Relaxed structures: LaPdZn2Si

Films of LaPdZn2Si were cut with (010) or (100) faces. Each has the bulk's composition, and bare surfaces. Indices refer to the conventional cell of the ordered crystal (Imm2). On the tetragonal axes of the simpler crystal in which Zn and Pd aren't told apart, (010) is of the type {100} and (100) is of the type {100}. The in-plane lattice was held at the bulk's, and all atoms relaxed.

LaPdZn2Si (Imm2), relaxed in r2SCAN+SOC:
{"group": "Imm2", "cell": {"a": 4.265, "b": 4.335, "c": 10.176}, "sites": [["La", "2a", 0, 0, 0.998], ["Pd", "2b", 0, 0.5, 0.7349], ["Si", "2a", 0, 0, 0.6195], ["Zn", "2a", 0, 0, 0.3787], ["Zn", "2b", 0, 0.5, 0.2466]]}

The (010) surface of LaPdZn2Si (Imm2), 8.6 Å film, relaxed in r2SCAN:
20
Lattice="10.1732 0 0 0 4.2649 0 0 0 19.4195" pbc="T T F"
Zn 7.672 0 6.238
Zn 0.99 2.132 6.394
La 5.303 2.132 6.474
Pd 2.399 0 6.85
Si 8.591 2.132 6.782
Si 4.195 0 8.402
Zn 2.73 2.132 8.49
Zn 6.575 0 8.596
La 10.14 0 8.6
Pd 7.812 2.132 9.106
Pd 2.726 0 10.314
Zn 1.488 2.132 10.824
La 5.053 2.132 10.82
Zn 7.816 0 10.93
Si 9.282 2.132 11.017
Si 3.505 0 12.637
Pd 7.486 2.132 12.57
La 0.216 0 12.946
Zn 6.077 0 13.025
Zn 2.586 2.132 13.182

The (010) surface of LaPdZn2Si (Imm2), 8.6 Å film, relaxed in PBEsol:
20
Lattice="10.1078 0 0 0 4.2294 0 0 0 19.4195" pbc="T T F"
Zn 7.636 0 6.251
Zn 0.952 2.115 6.468
La 5.274 2.115 6.518
Si 8.526 2.115 6.841
Pd 2.387 0 6.881
Si 4.191 0 8.401
Zn 2.697 2.115 8.493
Zn 6.551 0 8.583
La 10.074 0 8.648
Pd 7.757 2.115 9.146
Pd 2.703 0 10.274
Zn 1.497 2.115 10.837
La 5.02 2.115 10.771
Zn 7.751 0 10.927
Si 9.245 2.115 11.018
Pd 7.441 2.115 12.538
Si 3.472 0 12.578
La 0.22 0 12.901
Zn 6.006 0 12.952
Zn 2.582 2.115 13.169

The (010) surface of LaPdZn2Si (Imm2), 8.6 Å film, relaxed in r2SCAN+SOC:
20
Lattice="10.1764 0 0 0 4.2649 0 0 0 19.4195" pbc="T T F"
Zn 7.675 0 6.238
Zn 0.996 2.132 6.395
La 5.3 2.132 6.478
Si 8.596 2.132 6.776
Pd 2.404 0 6.851
Si 4.194 0 8.41
Zn 2.728 2.132 8.495
Zn 6.573 0 8.595
La 10.143 0 8.596
Pd 7.814 2.132 9.1
Pd 2.725 0 10.32
Zn 1.485 2.132 10.825
La 5.054 2.132 10.823
Zn 7.816 0 10.924
Si 9.282 2.132 11.01
Si 3.508 0 12.643
Pd 7.493 2.132 12.568
La 0.212 0 12.942
Zn 6.084 0 13.024
Zn 2.587 2.132 13.182

The (100) surface of LaPdZn2Si (Imm2), 8.5 Å film, relaxed in r2SCAN:
20
Lattice="4.3368 0 0 0 10.1732 0 0 0 19.3529" pbc="T T F"
Pd 0 7.79 6.416
Zn 2.168 0.896 6.582
La 2.168 5.573 6.596
Zn 0 2.303 6.78
Si 2.168 8.622 6.763
Pd 2.168 2.782 8.311
Si 0 4.194 8.315
Zn 0 6.575 8.748
La 0 9.968 8.665
Zn 2.168 7.705 9.178
Zn 0 2.618 10.175
Zn 2.168 1.489 10.605
La 2.168 4.881 10.688
Pd 0 7.868 11.042
Si 2.168 9.28 11.038
Si 0 3.535 12.59
Zn 2.168 7.39 12.573
La 0 0.486 12.757
Zn 0 5.982 12.77
Pd 2.168 2.703 12.937

The (100) surface of LaPdZn2Si (Imm2), 8.5 Å film, relaxed in PBEsol:
20
Lattice="4.2806 0 0 0 10.1078 0 0 0 19.3529" pbc="T T F"
Pd 0 7.716 6.423
Zn 2.14 0.887 6.617
La 2.14 5.535 6.608
Zn 0 2.284 6.792
Si 2.14 8.566 6.807
Pd 2.14 2.779 8.325
Si 0 4.175 8.321
La 0 9.911 8.676
Zn 0 6.536 8.751
Zn 2.14 7.654 9.19
Zn 0 2.6 10.163
Zn 2.14 1.482 10.602
La 2.14 4.857 10.677
Pd 0 7.833 11.028
Si 2.14 9.229 11.032
Si 0 3.512 12.546
Zn 2.14 7.338 12.561
La 0 0.481 12.744
Zn 0 5.941 12.736
Pd 2.14 2.662 12.93

The (100) surface of LaPdZn2Si (Imm2), 8.5 Å film, relaxed in r2SCAN+SOC:
20
Lattice="4.3343 0 0 0 10.1764 0 0 0 19.3529" pbc="T T F"
Pd 0 7.793 6.414
Zn 2.167 0.896 6.584
La 2.167 5.574 6.595
Zn 0 2.303 6.782
Si 2.167 8.624 6.764
Pd 2.167 2.783 8.311
Si 0 4.196 8.314
Zn 0 6.578 8.746
La 0 9.972 8.667
Zn 2.167 7.707 9.18
Zn 0 2.618 10.173
Zn 2.167 1.49 10.607
La 2.167 4.884 10.686
Pd 0 7.871 11.042
Si 2.167 9.284 11.039
Si 0 3.536 12.589
Zn 2.167 7.391 12.571
La 0 0.485 12.758
Zn 0 5.984 12.769
Pd 2.167 2.705 12.939
